Relaxed structures: WS2

One point defect at a time was put into WS2: W vacancy; O interstitial. The perfect cell has 24 atoms. Its lattice was held, and the atoms relaxed.

A neutral W vacancy in WS2 (P63/mmc), 24-atom cell, relaxed in r2SCAN+rVV10 (our DFT code):
{"group": "P-6m2", "cell": {"a": 6.34, "c": 12.493}, "sites": [["S", "2g", 0, 0, 0.1251], ["S", "2h", "1/3", "2/3", 0.3797], ["S", "6n", 0, 0.5, 0.1252], ["S", "6n", 0.3374, 0.1687, 0.3749], ["W", "1c", "1/3", "2/3", 0], ["W", "3j", 0.3334, 0.1667, 0], ["W", "3k", 0.5086, 0.0172, 0.5]]}

A neutral W vacancy in WS2 (P63/mmc), 24-atom cell, relaxed in rVV10 (VASP):
{"group": "P-6m2", "cell": {"a": 6.434, "c": 12.468}, "sites": [["S", "2g", 0, 0, 0.1272], ["S", "2h", "1/3", "2/3", 0.3775], ["S", "6n", 0.0001, 0.5, 0.1273], ["S", "6n", 0.3368, 0.1684, 0.373], ["W", "1c", "1/3", "2/3", 0], ["W", "3j", 0.3334, 0.1667, 0], ["W", "3k", 0.5083, 0.0165, 0.5]]}

A neutral O interstitial in WS2 (P63/mmc), 24-atom cell, relaxed in r2SCAN+rVV10 (our DFT code):
{"group": "P-6m2", "cell": {"a": 6.34, "c": 12.493}, "sites": [["O", "1f", "2/3", "1/3", 0.5], ["S", "2g", 0, 0, 0.125], ["S", "2h", "1/3", "2/3", 0.3693], ["S", "6n", 0.3154, 0.1577, 0.3706], ["S", "6n", 0.5001, 0.0001, 0.125], ["W", "1b", 0, 0, 0.5], ["W", "1c", "1/3", "2/3", 0], ["W", "3j", 0.3331, 0.1666, 0], ["W", "3k", 0.0183, 0.5091, 0.5]]}

A neutral O interstitial in WS2 (P63/mmc), 24-atom cell, relaxed in rVV10 (VASP):
{"group": "P-6m2", "cell": {"a": 6.434, "c": 12.468}, "sites": [["O", "1f", "2/3", "1/3", 0.5], ["S", "2g", 0, 0, 0.1272], ["S", "2h", "1/3", "2/3", 0.3669], ["S", "6n", 0.3152, 0.1576, 0.3683], ["S", "6n", 0.5001, 0.0002, 0.1272], ["W", "1b", 0, 0, 0.5], ["W", "1c", "1/3", "2/3", 0], ["W", "3j", 0.3331, 0.1665, 0], ["W", "3k", 0.0191, 0.5095, 0.5]]}
